Computed properties of CuGaS2 (P4/mmm)

The starting structure is that of GeS (Pnma), with Ge replaced by equal parts of Cu and Ga in one ordered arrangement.

Method
The geometry is from PBE+D3(BJ) (GPAW, 550 eV cutoff) under symmetry constraints. Values from LDA (VASP) follow a separate relaxation.

Computing times, on virtual CPUs of a shared server
Method | k-points | One run
PBE+D3(BJ) (GPAW) | 10×10×7 | 42 s on 2 CPUs
LDA (VASP) | 10×10×7 | not given
r2SCAN+rVV10 (VASP) | 10×10×7 | not given
One run is the wall time to compute the 4-atom cell from scratch, at fixed geometry with those k-points, plus any analysis of its bands, orbitals and charges, which differs between methods.

The density of states is a broadened average over interpolated bands, and can be 20% or more from the value at the Fermi level itself. The formation energy's elemental references include the S8 molecule. The Fermi velocity is from interpolated bands, which at times puts it 10 to 20% too low. The k-mesh alone can make changes of about 3% in the density of states, so its trend here is hardly resolved.

Structure
The crystal is tetragonal (P4/mmm). Its primitive cell in JSON:
{"lattice_angstrom": [[0.0, 3.5452, 0.0], [0.0, 0.0, 3.5452], [4.9385, 0.0, 0.0]], "species": ["S", "S", "Cu", "Ga"], "fractional": [[0.0, 0.0, 0.25], [0.5, 0.5, 0.75], [0.0, 0.0, 0.75], [0.5, 0.5, 0.25]]}

Stability
At 0 K, PBE+D3(BJ) finds no imaginary vibration at the zone centre.

Properties
Property | PBE+D3(BJ) | LDA
Formation energy (eV/atom) | −0.440 | −0.445
Volume per atom (Å³) | 15.52 | 14.91
Bulk modulus (GPa) | 103 | n/a
Density of states at E_F (states/eV per atom) | 0.38 | 0.35
Shear modulus (GPa) | 50 | n/a
Debye temperature from elasticity (K) | 412 | n/a
Highest phonon at Γ (cm⁻¹) | 330 | 329
Mean Fermi velocity (10⁵ m/s) | 7.0 | 7.3

It has no band gap in PBE+D3(BJ), and the states at the Fermi level are mainly Cu d and S p. Local-orbital PBE+D4 in the program CP2K has no result, as it failed a test of convergence.

Experiment
A sample of this composition has been made, with a cell that fits I-42d (Romero et al., 2011).